Relaxed structures: Ga6PNAs3Sb

Biaxial strain was applied to Ga6PNAs3Sb in the (010) plane. Positive strain is tensile. Indices refer to the conventional cell of the ordered crystal (Cm). The atoms and the rest of the lattice relaxed, so that the only stress is the imposed one.

Ga6PNAs3Sb (Cm), -1% biaxial strain in the (010) plane, relaxed in PBE:
{"group": "Cm", "cell": {"a": 16.954, "b": 3.98, "c": 7.859, "beta": 103.32}, "sites": [["As", "2a", 0.0938, 0.5, 0.5367], ["As", "2a", 0.4048, 0.5, 0.2199], ["As", "2a", 0.4109, 0.5, 0.688], ["Ga", "2a", 0.0071, 0, 0.496], ["Ga", "2a", 0.1758, 0.5, 0.8302], ["Ga", "2a", 0.1926, 0.5, 0.3521], ["Ga", "2a", 0.3179, 0, 0.1958], ["Ga", "2a", 0.3222, 0, 0.6271], ["Ga", "2a", 0.4828, 0.5, 0.9963], ["N", "2a", 0.2526, 0, 0.3809], ["P", "2a", 0.2549, 0, 0.8761], ["Sb", "2a", 0.0846, 0.5, 0.0509]]}

Ga6PNAs3Sb (Cm), -0.5% biaxial strain in the (010) plane, relaxed in PBE:
{"group": "Cm", "cell": {"a": 17.039, "b": 3.967, "c": 7.899, "beta": 103.32}, "sites": [["As", "2a", 0.0939, 0.5, 0.5369], ["As", "2a", 0.4051, 0.5, 0.2199], ["As", "2a", 0.4111, 0.5, 0.6882], ["Ga", "2a", 0.0068, 0, 0.496], ["Ga", "2a", 0.1756, 0.5, 0.8299], ["Ga", "2a", 0.1924, 0.5, 0.3522], ["Ga", "2a", 0.3178, 0, 0.196], ["Ga", "2a", 0.3221, 0, 0.6269], ["Ga", "2a", 0.4826, 0.5, 0.996], ["N", "2a", 0.2528, 0, 0.3809], ["P", "2a", 0.2549, 0, 0.8761], ["Sb", "2a", 0.0849, 0.5, 0.0509]]}

Ga6PNAs3Sb (Cm), +0.5% biaxial strain in the (010) plane, relaxed in PBE:
{"group": "Cm", "cell": {"a": 17.211, "b": 3.943, "c": 7.978, "beta": 103.32}, "sites": [["As", "2a", 0.0886, 0, 0.3114], ["As", "2a", 0.0943, 0, 0.78], ["As", "2a", 0.4059, 0, 0.463], ["Ga", "2a", 0.0179, 0, 0.0044], ["Ga", "2a", 0.1782, 0.5, 0.3734], ["Ga", "2a", 0.1823, 0.5, 0.8035], ["Ga", "2a", 0.3077, 0, 0.6475], ["Ga", "2a", 0.325, 0, 0.1709], ["Ga", "2a", 0.4937, 0.5, 0.504], ["N", "2a", 0.2469, 0.5, 0.6189], ["P", "2a", 0.2451, 0.5, 0.124], ["Sb", "2a", 0.4144, 0, 0.949]]}

Ga6PNAs3Sb (Cm), +1% biaxial strain in the (010) plane, relaxed in PBE:
{"group": "Cm", "cell": {"a": 17.296, "b": 3.93, "c": 8.018, "beta": 103.32}, "sites": [["As", "2a", 0.0885, 0, 0.3113], ["As", "2a", 0.094, 0, 0.78], ["As", "2a", 0.4058, 0, 0.463], ["Ga", "2a", 0.0182, 0, 0.0047], ["Ga", "2a", 0.1784, 0.5, 0.3736], ["Ga", "2a", 0.1823, 0.5, 0.8033], ["Ga", "2a", 0.3077, 0, 0.6473], ["Ga", "2a", 0.3252, 0, 0.1713], ["Ga", "2a", 0.4939, 0.5, 0.5039], ["N", "2a", 0.2467, 0.5, 0.6187], ["P", "2a", 0.245, 0.5, 0.1241], ["Sb", "2a", 0.4141, 0, 0.9489]]}

Ga6PNAs3Sb (Cm), +1% biaxial strain in the (010) plane, other dimensions held, relaxed in PBE:
12
Lattice="-0.0001 0 3.9555 -8.0178 0.0003 0.0007 1.9922 -8.4155 -1.9782" pbc="T T T"
Sb -5.96 -6.974 0
As -2.093 -6.833 0
Ga -0.077 -5.47 0
Ga -3.964 -5.183 0
As -5.88 -1.585 0.001
As -2.142 -1.492 0
Ga 0.035 -0.299 0
Ga -2.072 -8.312 1.978
N -3.978 -4.151 1.978
P -0.019 -4.127 1.978
Ga -5.713 -3.065 1.978
Ga -2.286 -3 1.978
